Relaxed structures: In2GaSe4

Biaxial strain was applied to a sheet of In2GaSe4 in its plane. Positive strain is tensile. Only the atoms relaxed in the strained cells.

A sheet of In2GaSe4, relaxed in PBEsol (VASP):
7
Lattice="4.0712 0 0 -2.0356 3.5258 0 0 0 23.3193" pbc="T T F"
Se 0 0 6.577
Ga 0 2.351 7.483
Se 0 2.351 9.912
In 2.036 1.175 11.428
Se 0 0 12.972
In 0 0 15.556
Se 0 2.351 16.748

A sheet of In2GaSe4, -1.5% biaxial strain in its plane, relaxed in PBEsol (VASP):
7
Lattice="4.0101 0 0 -2.0051 3.4729 0 0 0 23.3193" pbc="T T F"
Se 0 0 6.492
Ga 0 2.315 7.456
Se 0 2.315 9.871
In 2.005 1.158 11.431
Se 0 0 13.008
In 0 0 15.588
Se 0 2.315 16.831

A sheet of In2GaSe4, +1.5% biaxial strain in its plane, relaxed in PBEsol (VASP):
7
Lattice="4.1322 0 0 -2.0661 3.5786 0 0 0 23.3193" pbc="T T F"
Se 0 0 6.647
Ga 0 2.386 7.509
Se 0 2.386 9.946
In 2.066 1.193 11.428
Se 0 0 12.945
In 0 0 15.529
Se 0 2.386 16.673

A sheet of In2GaSe4, +3% biaxial strain in its plane, relaxed in PBEsol (VASP):
7
Lattice="4.1933 0 0 -2.0967 3.6315 0 0 0 23.3193" pbc="T T F"
Se 0 0 6.715
Ga 0 2.421 7.536
Se 0 2.421 9.979
In 2.097 1.211 11.428
Se 0 0 12.917
In 0 0 15.502
Se 0 2.421 16.6
